Relaxed structures: LuYAl2O6

In LuYAl2O6, every Y atom was replaced by Sc, Ti or Bi. Each began in the structure of LuYAl2O6, and the atoms and the lattice relaxed within its symmetry.

LuScAl2O6 (P4/mmm), unstable to distortion according to a learned potential, relaxed in PBE (Quantum ESPRESSO):
{"group": "P4/mmm", "cell": {"a": 5.167, "c": 3.655}, "sites": [["Al", "2f", 0, 0.5, 0], ["Lu", "1d", 0.5, 0.5, 0.5], ["O", "2e", 0, 0.5, 0.5], ["O", "4j", 0.2493, 0.2493, 0], ["Sc", "1b", 0, 0, 0.5]]}

LuTiAl2O6 (P4/mmm), spin-polarized, unstable to distortion according to a learned potential, relaxed in PBE (Quantum ESPRESSO):
{"group": "P4/mmm", "cell": {"a": 5.158, "c": 3.645}, "sites": [["Al", "2f", 0, 0.5, 0], ["Lu", "1d", 0.5, 0.5, 0.5], ["O", "2e", 0, 0.5, 0.5], ["O", "4j", 0.2489, 0.2489, 0], ["Ti", "1b", 0, 0, 0.5]]}

LuBiAl2O6 (P4/mmm), unstable to distortion according to a learned potential, relaxed in PBE (Quantum ESPRESSO):
{"group": "P4/mmm", "cell": {"a": 5.283, "c": 3.724}, "sites": [["Al", "2f", 0, 0.5, 0], ["Bi", "1b", 0, 0, 0.5], ["Lu", "1d", 0.5, 0.5, 0.5], ["O", "2e", 0, 0.5, 0.5], ["O", "4j", 0.2571, 0.2571, 0]]}

LuBiAl2O6 (P4/mmm), held on the lattice of LuYAl2O6, relaxed in PBE (Quantum ESPRESSO):
{"group": "P4/mmm", "cell": {"a": 5.218, "c": 3.688}, "sites": [["Al", "2f", 0, 0.5, 0], ["Bi", "1b", 0, 0, 0.5], ["Lu", "1d", 0.5, 0.5, 0.5], ["O", "2e", 0, 0.5, 0.5], ["O", "4j", 0.2572, 0.2572, 0]]}
